Relaxed structures: Y3Sc2AlN6

In Y3Sc2AlN6, every Al atom was replaced by B, Ga or In. Each began in the structure of Y3Sc2AlN6, and the atoms and the lattice relaxed within its symmetry.

Y3Sc2BN6 (Cm), unstable to distortion according to a learned potential, relaxed in PBEsol (VASP):
{"group": "Cm", "cell": {"a": 14.732, "b": 3.197, "c": 6.668, "beta": 103.99}, "sites": [["B", "2a", 0.2764, 0, 0.7333], ["N", "2a", 0.0081, 0.5, 0.2396], ["N", "2a", 0.0175, 0.5, 0.7734], ["N", "2a", 0.1682, 0, 0.0789], ["N", "2a", 0.1821, 0, 0.6165], ["N", "2a", 0.318, 0.5, 0.8381], ["N", "2a", 0.3376, 0.5, 0.3564], ["Sc", "2a", 0.0151, 0, 0.0102], ["Sc", "2a", 0.1596, 0.5, 0.8499], ["Y", "2a", 0.1866, 0.5, 0.3521], ["Y", "2a", 0.3413, 0, 0.1404], ["Y", "2a", 0.4895, 0.5, 0.5113]]}

Y3Sc2GaN6 (Cm), relaxed in r2SCAN (VASP):
{"group": "Cm", "cell": {"a": 14.735, "b": 3.284, "c": 6.537, "beta": 102.26}, "sites": [["Ga", "2a", 0.1843, 0.5, 0.3381], ["N", "2a", 0.0006, 0.5, 0.7591], ["N", "2a", 0.1649, 0, 0.1098], ["N", "2a", 0.1676, 0, 0.5697], ["N", "2a", 0.3287, 0.5, 0.4009], ["N", "2a", 0.3322, 0.5, 0.9243], ["N", "2a", 0.4848, 0, 0.2279], ["Sc", "2a", 0.3354, 0, 0.1658], ["Sc", "2a", 0.4967, 0.5, 0.004], ["Y", "2a", 0.005, 0, 0.4874], ["Y", "2a", 0.1663, 0.5, 0.8487], ["Y", "2a", 0.3335, 0, 0.6643]]}

Y3Sc2GaN6 (Cm), relaxed in PBEsol (VASP):
{"group": "Cm", "cell": {"a": 14.615, "b": 3.263, "c": 6.487, "beta": 102.29}, "sites": [["Ga", "2a", 0.183, 0.5, 0.3378], ["N", "2a", 0.0004, 0.5, 0.7595], ["N", "2a", 0.1647, 0, 0.1094], ["N", "2a", 0.1674, 0, 0.5715], ["N", "2a", 0.3296, 0.5, 0.4008], ["N", "2a", 0.3327, 0.5, 0.9244], ["N", "2a", 0.4852, 0, 0.2279], ["Sc", "2a", 0.3358, 0, 0.1657], ["Sc", "2a", 0.4966, 0.5, 0.0028], ["Y", "2a", 0.0045, 0, 0.4876], ["Y", "2a", 0.1665, 0.5, 0.849], ["Y", "2a", 0.3335, 0, 0.6637]]}

Y3Sc2InN6 (Cm), relaxed in r2SCAN (VASP):
{"group": "Cm", "cell": {"a": 14.719, "b": 3.345, "c": 6.65, "beta": 102.96}, "sites": [["In", "2a", 0.3306, 0, 0.6687], ["N", "2a", 0.0004, 0.5, 0.2394], ["N", "2a", 0.0078, 0.5, 0.7667], ["N", "2a", 0.1635, 0, 0.0721], ["N", "2a", 0.1644, 0, 0.5949], ["N", "2a", 0.3336, 0.5, 0.4163], ["N", "2a", 0.3348, 0.5, 0.9103], ["Sc", "2a", 0.0033, 0, 0.9994], ["Sc", "2a", 0.1626, 0.5, 0.8339], ["Y", "2a", 0.1667, 0.5, 0.3363], ["Y", "2a", 0.3336, 0, 0.1547], ["Y", "2a", 0.4986, 0.5, 0.5072]]}
